Relaxed structures: ScAuSn

In ScAuSn, every Sc atom was replaced by Mg or Lu. Each began in the structure of ScAuSn, and the atoms and the lattice relaxed within its symmetry.

MgAuSn (F-43m), relaxed in PBEsol (VASP):
{"group": "F-43m", "cell": {"a": 6.416}, "sites": [["Au", "4c", 0.25, 0.25, 0.25], ["Mg", "4b", 0, 0, 0.5], ["Sn", "4a", 0, 0, 0]]}

MgAuSn (F-43m), relaxed in LDA (GPAW):
{"group": "F-43m", "cell": {"a": 6.353}, "sites": [["Au", "4c", 0.25, 0.25, 0.25], ["Mg", "4b", 0, 0, 0.5], ["Sn", "4a", 0, 0, 0]]}

MgAuSn (F-43m), relaxed in WC (SIESTA):
{"group": "F-43m", "cell": {"a": 6.446}, "sites": [["Au", "4c", 0.25, 0.25, 0.25], ["Mg", "4b", 0, 0, 0.5], ["Sn", "4a", 0, 0, 0]]}

LuAuSn (F-43m), relaxed in LDA (GPAW):
{"group": "F-43m", "cell": {"a": 6.492}, "sites": [["Au", "4c", 0.25, 0.25, 0.25], ["Lu", "4b", 0, 0, 0.5], ["Sn", "4a", 0, 0, 0]]}

LuAuSn (F-43m), held on the lattice of ScAuSn, relaxed in PBEsol (VASP):
{"group": "F-43m", "cell": {"a": 6.419}, "sites": [["Au", "4c", 0.25, 0.25, 0.25], ["Lu", "4b", 0, 0, 0.5], ["Sn", "4a", 0, 0, 0]]}

LuAuSn (F-43m), held on the lattice of ScAuSn, relaxed in LDA (GPAW):
{"group": "F-43m", "cell": {"a": 6.358}, "sites": [["Au", "4c", 0.25, 0.25, 0.25], ["Lu", "4b", 0, 0, 0.5], ["Sn", "4a", 0, 0, 0]]}

LuAuSn (F-43m), held on the lattice of ScAuSn, relaxed in WC (SIESTA):
{"group": "F-43m", "cell": {"a": 6.432}, "sites": [["Au", "4c", 0.25, 0.25, 0.25], ["Lu", "4b", 0, 0, 0.5], ["Sn", "4a", 0, 0, 0]]}
